Triclinic CsVOBr3Cl from first principles

CsVOBr3Cl was built from RbVOBr4 (C2) by replacing 25% of the Br by Cl in an ordered pattern, then replacing Rb by Cs. Relaxed with rVV10 (VASP) in place of rVV10 (our DFT code), this cell has proportions that differ by 6%, so its geometry is uncertain.

Structure relaxed by r2SCAN+rVV10 in our DFT code. Also run on that structure: the hybrid HSE06 (our DFT code). Relaxed separately: rVV10 (our DFT code).

Computing times, on virtual CPUs of a shared AMD EPYC server
Method | k-points | One run
r2SCAN+rVV10 (our DFT code) | 6×6×4 | 1.9 min on 1 CPU
rVV10 (our DFT code) | 6×6×4 | 85 s on 1 CPU
TM (VASP) | 6×6×4 | not given
r2SCAN (our DFT code) | 6×6×4 | 56 s on 1 CPU
HSE06 (our DFT code) | 3×3×2 | 38 s on 1 CPU
DD-PBE0+SOC (our DFT code) | 3×3×2 | 2.5 min on 2 CPUs
One run is the wall time to compute the 7-atom cell from scratch, at fixed geometry with those k-points, plus any analysis of its bands, orbitals and charges, which differs between methods. One run of DD-PBE0+SOC (our DFT code) leaves out the run for its permittivity.

The formation energy's elemental references include the Br2 molecule.

Property | r2SCAN+rVV10 | HSE06 | rVV10
Band gap (eV) | 1.10 | 2.09 | 0.87
Formation energy (eV/atom) | −1.768 | n/a | −1.688
Volume per atom (Å³) | 28.91 | n/a | 28.71
Bulk modulus (GPa) | n/a | n/a | 13
Shear modulus (GPa) | n/a | n/a | 6

In r2SCAN+rVV10 the valence edge is mainly Br p; the conduction edge is mainly V d. The hybrid DD-PBE0+SOC in our DFT code disagrees on the band gap, giving 2.88 eV.

At 0 K, r2SCAN+rVV10 finds no imaginary vibration at the zone centre.

The crystal is triclinic (P1). Its primitive cell in JSON:
{"lattice_angstrom": [[5.9003, -2.4621, -0.1848], [5.8967, 2.4423, -0.1866], [-2.3386, 0.0017, 7.0695]], "species": ["O", "V", "Cl", "Br", "Br", "Br", "Cs"], "fractional": [[0.9236, 0.08, 0.4968], [0.6045, 0.399, 0.498], [0.6262, 0.6453, 0.3569], [0.3469, 0.3613, 0.6434], [0.6542, 0.6623, 0.8047], [0.3394, 0.3455, 0.1905], [0.0061, 0.0056, 0.0097]]}